Relaxed structures: LaScO3

In LaScO3, a fraction x of the Sc atoms was replaced by Y. Every composition used one cell of 10 atoms with 2 of these sites, and the atoms and the lattice relaxed.

LaScO3 (R-3), relaxed in r2SCAN+D3(BJ) (our DFT code):
{"group": "R-3", "cell": {"a": 5.676, "c": 15.291}, "sites": [["La", "6c", 0, 0, 0.1291], ["O", "18f", 0.0213, 0.3975, 0.9224], ["Sc", "6c", 0, 0, 0.3477]]}

LaScO3 (R-3), relaxed in HISS (our DFT code):
{"group": "R-3", "cell": {"a": 5.673, "c": 15.341}, "sites": [["La", "6c", 0, 0, 0.1297], ["O", "18f", 0.0222, 0.3954, 0.9231], ["Sc", "6c", 0, 0, 0.3472]]}

LaScO3 (R-3), relaxed in WC (SIESTA):
{"group": "R-3", "cell": {"a": 5.677, "c": 15.19}, "sites": [["La", "6c", 0, 0, 0.1287], ["O", "18f", 0.0229, 0.6223, 0.9219], ["Sc", "6c", 0, 0, 0.3484]]}

La2YScO6 (R3), relaxed in r2SCAN (our DFT code):
{"group": "R3", "cell": {"a": 5.851, "c": 15.355}, "sites": [["La", "3a", 0, 0, 0.1331], ["La", "3a", 0, 0, 0.8699], ["O", "9b", 0.0129, 0.3909, 0.9201], ["O", "9b", 0.0582, 0.6808, 0.4109], ["Sc", "3a", 0, 0, 0.6505], ["Y", "3a", 0, 0, 0.3535]]}

La2YScO6 (R3), relaxed in r2SCAN+D3(BJ) (our DFT code):
{"group": "R3", "cell": {"a": 5.84, "c": 15.263}, "sites": [["La", "3a", 0, 0, 0.1297], ["La", "3a", 0, 0, 0.8672], ["O", "9b", 0.0145, 0.7255, 0.2556], ["O", "9b", 0.0583, 0.3464, 0.4135], ["Sc", "3a", 0, 0, 0.3497], ["Y", "3a", 0, 0, 0.6461]]}

La2YScO6 (R3), relaxed in HISS (our DFT code):
{"group": "R3", "cell": {"a": 5.828, "c": 15.349}, "sites": [["La", "3a", 0, 0, 0.1307], ["La", "3a", 0, 0, 0.8664], ["O", "9b", 0.013, 0.724, 0.2561], ["O", "9b", 0.0566, 0.3469, 0.4129], ["Sc", "3a", 0, 0, 0.349], ["Y", "3a", 0, 0, 0.647]]}

La2YScO6 (R3), relaxed in WC (SIESTA):
{"group": "R3", "cell": {"a": 5.839, "c": 15.163}, "sites": [["La", "3a", 0, 0, 0.1292], ["La", "3a", 0, 0, 0.8675], ["O", "9b", 0.0152, 0.7277, 0.2554], ["O", "9b", 0.061, 0.3482, 0.4138], ["Sc", "3a", 0, 0, 0.3504], ["Y", "3a", 0, 0, 0.6451]]}
